Relaxed structures: TaCo2In

Films of TaCo2In with (110) faces were cut to different thicknesses. Each has the bulk's composition, and bare surfaces. The in-plane lattice was held at the bulk's, and all atoms relaxed.

The (110) surface of TaCo2In (Fm-3m), 4.3 Å film, spin-polarized, relaxed in r2SCAN (VASP):
8
Lattice="4.3332 0 0 0 6.1281 0 0 0 15.1489" pbc="T T F"
In 2.167 0 6.159
Co 0 1.648 6.608
Co 0 4.48 6.608
Ta 2.167 3.064 6.757
Ta 0 0 8.392
Co 2.167 1.416 8.541
Co 2.167 4.712 8.541
In 0 3.064 8.99

The (110) surface of TaCo2In (Fm-3m), 4.3 Å film, spin-polarized, relaxed in PBEsol (VASP):
8
Lattice="4.2979 0 0 0 6.0781 0 0 0 15.1489" pbc="T T F"
In 2.149 0 6.132
Co 0 1.64 6.671
Co 0 4.438 6.671
Ta 2.149 3.039 6.772
Ta 0 0 8.377
Co 2.149 1.399 8.478
Co 2.149 4.679 8.478
In 0 3.039 9.017

The (110) surface of TaCo2In (Fm-3m), 6.4 Å film, spin-polarized, relaxed in r2SCAN (VASP):
12
Lattice="4.3332 0 0 0 6.1281 0 0 0 17.2979" pbc="T T F"
In 2.167 0 6.219
Co 0 1.568 6.535
Co 0 4.56 6.535
Ta 2.167 3.064 6.639
Ta 0 0 8.649
Co 2.167 1.487 8.649
In 0 3.064 8.649
Co 2.167 4.641 8.649
Ta 2.167 3.064 10.659
Co 0 1.568 10.763
Co 0 4.56 10.763
In 2.167 0 11.079

The (110) surface of TaCo2In (Fm-3m), 6.4 Å film, spin-polarized, relaxed in PBEsol (VASP):
12
Lattice="4.2979 0 0 0 6.0781 0 0 0 17.2979" pbc="T T F"
In 2.149 0 6.18
Ta 2.149 3.039 6.646
Co 0 1.504 6.658
Co 0 4.574 6.658
Ta 0 0 8.649
Co 2.149 1.481 8.649
In 0 3.039 8.649
Co 2.149 4.597 8.649
Co 0 1.504 10.64
Co 0 4.574 10.64
Ta 2.149 3.039 10.652
In 2.149 0 11.118

The (110) surface of TaCo2In (Fm-3m), 8.6 Å film, spin-polarized, relaxed in r2SCAN (VASP):
16
Lattice="4.3332 0 0 0 6.1281 0 0 0 19.4468" pbc="T T F"
In 2.167 0 6.178
Co 0 1.575 6.614
Ta 2.167 3.064 6.568
Co 0 4.553 6.614
Co 2.167 1.524 8.537
Co 2.167 4.604 8.537
Ta 0 0 8.561
In 0 3.064 8.757
In 2.167 0 10.69
Co 0 1.54 10.91
Ta 2.167 3.064 10.886
Co 0 4.589 10.91
Co 2.167 1.489 12.833
Co 2.167 4.639 12.833
Ta 0 0 12.879
In 0 3.064 13.269

The (110) surface of TaCo2In (Fm-3m), 8.6 Å film, spin-polarized, relaxed in PBEsol (VASP):
16
Lattice="4.2979 0 0 0 6.0781 0 0 0 19.4468" pbc="T T F"
In 2.149 0 6.176
Ta 2.149 3.039 6.621
Co 0 1.548 6.683
Co 0 4.53 6.683
Ta 0 0 8.562
Co 2.149 1.511 8.551
Co 2.149 4.567 8.551
In 0 3.039 8.77
In 2.149 0 10.677
Co 0 1.528 10.896
Ta 2.149 3.039 10.885
Co 0 4.55 10.896
Ta 0 0 12.826
Co 2.149 1.491 12.763
Co 2.149 4.587 12.763
In 0 3.039 13.271
